Relaxed structures: Ge2N2O

In Ge2N2O, one Ge atom in 12 was replaced by Ag or Sn. All runs used one cell of 30 atoms, in which the atoms and the lattice relaxed.

Ag substituting for Ge in Ge2N2O (Cm), 1 in 12, spin-polarized, relaxed in HSE06:
30
Lattice="-4.5948 2.891 -5.0212 4.8449 2.8852 -5.2517 0.1305 -5.7976 -5.1477" pbc="T T T"
Ge 2.025 -0.903 -12.87
Ge -1.249 -0.893 -12.804
O 0.395 -1.355 -12.426
Ag -3.18 -1.946 -10.409
Ge 1.886 0.896 -10.324
Ge 3.26 -1.984 -10.223
Ge -1.39 0.872 -10.24
O 0.255 1.433 -9.952
N -1.572 -0.785 -9.474
N 2.08 -0.749 -9.545
Ge -1.451 -0.914 -7.657
Ge 1.835 -0.892 -7.745
Ge -2.834 1.952 -7.681
Ge 3.281 2.012 -7.704
O 0.207 -1.341 -7.257
N 2.885 -2.192 -6.997
N 2.191 0.735 -6.956
N -2.423 3.579 -6.985
N -1.813 0.689 -6.862
N 2.985 3.65 -6.907
N -2.491 -2.172 -6.839
Ge 1.783 0.868 -5.18
Ge -1.503 0.857 -5.082
O 0.14 1.345 -4.738
N 2.073 -0.794 -4.451
N 2.83 2.14 -4.407
N -1.892 -0.732 -4.252
N -2.749 1.982 -4.308
O -0.081 -4.364 -4.207
O 0.11 -1.306 -2.168

Ag substituting for Ge in Ge2N2O (Cm), 1 in 12, spin-polarized, relaxed in PBEsol (doubtful: it relaxed to a cell whose proportions differ from the given one's by over 8%):
30
Lattice="-4.5656 2.888 -5.0155 4.8328 2.8925 -5.2571 0.1295 -5.8087 -5.1516" pbc="T T T"
Ge 2.022 -0.908 -12.894
Ge -1.23 -0.916 -12.801
O 0.41 -1.402 -12.366
Ag -3.143 -1.982 -10.372
Ge 1.886 0.901 -10.341
Ge 3.273 -1.995 -10.24
Ge -1.372 0.858 -10.239
O 0.267 1.46 -9.903
N 2.088 -0.755 -9.562
N -1.563 -0.798 -9.49
Ge 1.83 -0.895 -7.752
Ge -1.438 -0.913 -7.674
Ge -2.821 1.956 -7.692
Ge 3.285 2.013 -7.714
O 0.214 -1.383 -7.225
N 2.913 -2.184 -7.018
N 2.156 0.753 -6.981
N -2.458 3.598 -6.998
N -2.499 -2.17 -6.857
N -1.764 0.707 -6.879
N 3.024 3.67 -6.928
Ge 1.768 0.876 -5.193
Ge -1.5 0.879 -5.085
O 0.142 1.392 -4.694
N 2.035 -0.8 -4.479
N 2.864 2.129 -4.428
N -1.853 -0.74 -4.27
N -2.753 1.994 -4.319
O -0.062 -4.37 -4.161
O 0.111 -1.39 -2.15

Ag substituting for Ge in Ge2N2O (Cm), 1 in 12, spin-polarized, relaxed in r2SCAN:
30
Lattice="-4.5723 2.8783 -5.012 4.8351 2.877 -5.2523 0.1325 -5.7874 -5.1496" pbc="T T T"
Ge 2.028 -0.907 -12.879
Ge -1.228 -0.914 -12.796
O 0.412 -1.384 -12.386
Ag -3.17 -1.953 -10.393
Ge 1.886 0.895 -10.326
Ge 3.26 -1.985 -10.228
Ge -1.37 0.854 -10.232
O 0.265 1.45 -9.924
N -1.538 -0.801 -9.471
N 2.067 -0.759 -9.55
Ge -1.433 -0.918 -7.655
Ge 1.832 -0.899 -7.743
Ge -2.823 1.937 -7.683
Ge 3.285 2 -7.704
O 0.217 -1.374 -7.226
N 2.904 -2.188 -7.005
N 2.167 0.739 -6.967
N -2.441 3.572 -7.002
N -1.773 0.695 -6.865
N 3.013 3.648 -6.914
N -2.496 -2.163 -6.843
Ge 1.775 0.866 -5.184
Ge -1.496 0.871 -5.078
O 0.146 1.37 -4.713
N 2.044 -0.807 -4.469
N 2.859 2.12 -4.42
N -1.857 -0.738 -4.259
N -2.748 1.981 -4.307
O -0.086 -4.324 -4.182
O 0.112 -1.355 -2.153

Sn substituting for Ge in Ge2N2O (Cm), 1 in 12, relaxed in HSE06:
30
Lattice="-4.7045 2.9064 -5.1559 4.7356 2.9048 -5.185 0.017 -5.832 -5.1821" pbc="T T T"
Ge -1.597 -0.904 -12.958
Ge 1.718 -0.936 -12.9
O 0.047 -1.338 -12.522
Sn -3.086 -1.992 -10.34
Ge 2.982 -2.029 -10.324
Ge -1.569 0.91 -10.34
Ge 1.7 0.875 -10.337
O 0.069 1.454 -10.038
N 1.892 -0.772 -9.545
N -1.861 -0.669 -9.472
Ge -3.011 1.981 -7.778
Ge -1.599 -0.888 -7.691
Ge 1.68 -0.912 -7.732
Ge 3.102 1.991 -7.732
O 0.042 -1.332 -7.259
N -2.694 3.636 -7.09
N 2.722 -2.219 -6.96
N -2.653 -2.206 -6.94
N -1.995 0.718 -6.91
N 2.063 0.702 -6.949
N 2.714 3.603 -6.931
Ge 1.68 0.865 -5.168
Ge -1.639 0.84 -5.123
O 0.023 1.326 -4.813
O -0.168 -4.365 -4.68
N 2.028 -0.765 -4.406
N 2.727 2.161 -4.395
N -1.942 -0.795 -4.345
N -2.703 2.069 -4.304
O 0.035 -1.315 -2.175

Sn substituting for Ge in Ge2N2O (Cm), 1 in 12, relaxed in PBEsol (doubtful: it relaxed to a cell whose proportions differ from the given one's by over 8%):
30
Lattice="-4.698 2.9126 -5.154 4.7275 2.9069 -5.184 0.0201 -5.8359 -5.1782" pbc="T T T"
Ge -1.585 -0.902 -12.959
Ge 1.71 -0.936 -12.902
O 0.047 -1.365 -12.466
Sn -3.096 -1.983 -10.343
Ge 2.988 -2.022 -10.325
Ge -1.554 0.917 -10.343
Ge 1.691 0.881 -10.34
O 0.073 1.512 -10.002
N 1.854 -0.783 -9.559
N -1.819 -0.681 -9.488
Ge -3.014 1.98 -7.78
Ge -1.583 -0.89 -7.694
Ge 1.668 -0.914 -7.735
Ge 3.107 1.989 -7.733
O 0.044 -1.384 -7.214
N -2.732 3.658 -7.114
N -2.673 -2.193 -6.954
N 2.743 -2.21 -6.974
N 2.023 0.718 -6.962
N -1.952 0.735 -6.923
N 2.745 3.621 -6.947
Ge 1.668 0.868 -5.167
Ge -1.629 0.845 -5.123
O 0.023 1.363 -4.739
O -0.17 -4.317 -4.622
N -1.905 -0.808 -4.358
N 2 -0.78 -4.421
N 2.759 2.152 -4.416
N -2.741 2.057 -4.325
O 0.038 -1.37 -2.127

Sn substituting for Ge in Ge2N2O (Cm), 1 in 12, relaxed in r2SCAN:
30
Lattice="-4.6917 2.9035 -5.1479 4.7239 2.8994 -5.1796 0.02 -5.8217 -5.1744" pbc="T T T"
Ge -1.583 -0.903 -12.943
Ge 1.713 -0.936 -12.887
O 0.05 -1.358 -12.478
Sn -3.089 -1.98 -10.329
Ge 2.98 -2.02 -10.312
Ge -1.553 0.913 -10.329
Ge 1.693 0.878 -10.327
O 0.074 1.491 -10.007
N 1.859 -0.779 -9.543
N -1.821 -0.676 -9.47
Ge -3.006 1.975 -7.769
Ge -1.583 -0.889 -7.683
Ge 1.671 -0.913 -7.725
Ge 3.103 1.984 -7.724
O 0.046 -1.362 -7.222
N -2.715 3.642 -7.098
N 2.738 -2.207 -6.962
N 2.033 0.711 -6.95
N -2.664 -2.192 -6.941
N -1.959 0.728 -6.91
N 2.735 3.608 -6.933
Ge 1.671 0.865 -5.162
Ge -1.629 0.842 -5.116
O 0.024 1.347 -4.767
O -0.173 -4.319 -4.639
N 2.004 -0.775 -4.411
N 2.748 2.149 -4.403
N -1.91 -0.804 -4.348
N -2.725 2.053 -4.311
O 0.038 -1.348 -2.146
